Relaxed structures: Hf4Ti2C3N3

The amount of B in Hf4Ti2C3N3 was varied, by putting it in place of one C atom (next to 2 Hf and 4 Ti) in cells of 36 and 24 atoms. In each cell the atoms and the lattice relaxed.

B substituting for C (next to 2 Hf and 4 Ti) in Hf4Ti2C3N3 (C2/m), 11.1% B, relaxed in PBEsol (VASP):
{"group": "C2/m", "cell": {"a": 10.502, "b": 9.502, "c": 8.96, "beta": 115.58}, "sites": [["B", "2b", 0, 0.5, 0], ["C", "4g", 0, 0.1657, 0], ["C", "4i", 0.1638, 0, 0.3286], ["C", "8j", 0.1641, 0.3333, 0.329], ["Hf", "4i", 0.0051, 0.5, 0.7533], ["Hf", "4i", 0.1701, 0, 0.5877], ["Hf", "8j", 0.0045, 0.1666, 0.7585], ["Hf", "8j", 0.1704, 0.3327, 0.5874], ["N", "2d", 0, 0.5, 0.5], ["N", "4h", 0, 0.1664, 0.5], ["N", "4i", 0.1712, 0, 0.8387], ["N", "8j", 0.1724, 0.3332, 0.8388], ["Ti", "4i", 0.1608, 0, 0.0802], ["Ti", "8j", 0.1637, 0.3317, 0.0811]]}

B substituting for C (next to 2 Hf and 4 Ti) in Hf4Ti2C3N3 (C2/m), 16.7% B, relaxed in PBEsol (VASP):
{"group": "P-1", "cell": {"a": 5.487, "b": 6.339, "c": 8.363, "alpha": 100.92, "beta": 96.0, "gamma": 106.78}, "sites": [["B", "1c", 0, 0.5, 0], ["C", "1a", 0, 0, 0], ["C", "2i", 0.0005, 0.8327, 0.3286], ["C", "2i", 0.0008, 0.332, 0.3291], ["Hf", "2i", 0.2464, 0.4588, 0.5876], ["Hf", "2i", 0.2465, 0.9583, 0.5871], ["Hf", "2i", 0.2502, 0.1233, 0.242], ["Hf", "2i", 0.257, 0.6257, 0.2468], ["N", "2i", 0.4949, 0.0827, 0.8386], ["N", "2i", 0.4952, 0.5844, 0.8387], ["N", "2i", 0.4994, 0.2499, 0.4991], ["Ti", "2i", 0.246, 0.2892, 0.919], ["Ti", "2i", 0.2461, 0.7933, 0.9185]]}
